Computed properties of Cu4MnSe4 (I-42m)

The starting structure is a calculated one from the Alexandria database (agm002222223).

How was it computed?
Our DFT code relaxed the cell in r2SCAN, with our DFT code's soft PAW datasets, plane waves to 500 eV, Gaussian smearing of 0.1 eV. A copy was also relaxed with PBEsol (our DFT code) and the machine-learned potential PET-OMat-S.

Computing times, on virtual CPUs of a shared AMD EPYC server
Method | k-points | One run
r2SCAN (our DFT code) | 8×8×8 | 2.5 min on 2 CPUs
r2SCAN (GPAW) | 8×8×8 | not given
PBEsol (our DFT code) | 8×8×8 | 3.6 min on 1 CPU
r2SCAN (our DFT code, second run) | 8×8×8 | 83 s on 2 CPUs
HSE06 (our DFT code) | 4×4×4 | 1.7 min on 4 CPUs
PET-OMat-S | n/a | under 1 s on 1 CPU
PBEsol+DMFT (w2dynamics) | 6×6×6 | not given
One run is the wall time to compute the 9-atom cell from scratch, at fixed geometry with those k-points, plus any analysis of its bands, orbitals and charges, which differs between methods. DMFT's k-points and times are for primitive cells, which can have fewer atoms, and one run covers its bands and all the iterations of its loop.

r2SCAN tends to overstate a metal's moments. The formation energy's elemental references include antiferromagnetic fcc Mn. The density of states is a broadened average over interpolated bands, and can be 20% or more from the value at the Fermi level itself. Bulk Cu4MnSe4 was computed with parallel spins. At its relaxed geometry under PBEsol, the lower of two antiparallel starts ends about 70 meV per magnetic atom higher, and no other order was tried.

Where are the atoms?
The crystal is tetragonal, I-42m (No. 121), with a = 5.570 Å, c = 11.251 Å. Its sites are Mn 2a (0, 0, 0); Cu 4c (0, 1/2, 0), 4e (0, 0, 0.2421); Se 8i (0.244, 0.244, 0.3738).

What is known of its stability?
At 0 K, PBEsol finds no imaginary vibration at the zone centre.

What does the calculation predict?
Property | Method and value
Formation energy (eV/atom) | r2SCAN gives −0.346, PBEsol gives −0.199, PET-OMat-S gives −0.232
Spin moment per atom (μB) | r2SCAN gives 0.36, PBEsol gives 0.33
Volume per atom (Å³) | r2SCAN gives 19.39, PBEsol gives 18.59, PET-OMat-S gives 19.77
Bulk modulus (GPa) | PBEsol gives 75, PET-OMat-S gives 62
Density of states at E_F (states/eV per atom) | r2SCAN gives 0.46, PBEsol gives 0.35
Shear modulus (GPa) | PBEsol gives 27, PET-OMat-S gives 22

It has no band gap in r2SCAN, and the states at the Fermi level are mainly Se p and Cu d. Dynamical mean-field theory (PBEsol+DMFT in w2dynamics; U = 6 eV and J = 0.76 eV on Mn d; a static U of 3 eV on Se p) describes the paramagnet at 600 K. Such results depend on U and J, and some true Mott insulators stay metals. The paramagnet is a metal whose carriers scatter off the localised d electrons of Mn, so no mass enhancement is given. It has unscreened d moments of up to 3.8 μB.